TaNbVC2N (Pm)

This crystal was built from TaNbVN3 (P-6; itself made from TaN by substitution) by replacing 66.7% of the N by C in an ordered pattern.

Quantum ESPRESSO relaxed the cell in PBEsol, with GBRV 1.5 ultrasoft PBEsol pseudopotentials, cutoffs of 50 Ry for the orbitals and 400 Ry for the density, and Gaussian smearing of 0.1 eV. That geometry also served for SCAN (VASP). A copy was also relaxed with the machine-learned potential PET-OMat-S.

Computing times, on virtual CPUs of a shared server
Method | k-points | One run
PBEsol (Quantum ESPRESSO) | 7×7×6 | 2.5 min on 16 CPUs
SCAN (VASP) | 7×7×6 | not given
PET-OMat-S | n/a | under 1 s on 1 CPU
One run is the wall time to compute the 12-atom cell from scratch, at fixed geometry with those k-points, plus any analysis of its bands, orbitals and charges, which differs between methods.

The density of states is a broadened average over interpolated bands, and can be 20% or more from the value at the Fermi level itself. The formation energy's elemental references include diamond-cubic C.

data_TaNbVC2N
_symmetry_space_group_name_H-M 'Pm'
_symmetry_Int_Tables_number 6
_cell_length_a 5.069
_cell_length_b 5.741
_cell_length_c 5.134
_cell_angle_alpha 90
_cell_angle_beta 119.38
_cell_angle_gamma 90
loop_
_atom_site_label
_atom_site_fract_x
_atom_site_fract_y
_atom_site_fract_z
C1 0.9831 0 0.5868
N1 0.9883 0.5 0.5907
C2 0.599 0 0.0141
C3 0.5981 0.5 0.0133
N2 0.4086 0 0.3988
C4 0.4106 0.5 0.3963
V1 0.6672 0.2485 0.3342
Nb1 0.333 0.2506 0.6652
Ta1 0.0108 0 0.009
Ta2 0.0012 0.5 0.9922

Property | PBEsol | PET-OMat-S | SCAN
Formation energy (eV/atom) | −0.444 | −0.376 | n/a
Volume per atom (Å³) | 10.85 | 11.25 | n/a
Bulk modulus (GPa) | n/a | 254 | n/a
Density of states within 0.4 eV of E_F (states/eV per atom) | 0.48 | n/a | 0.43

It has no band gap in PBEsol.

At 0 K, PET-OMat-S finds no imaginary vibration in a supercell of 48 atoms.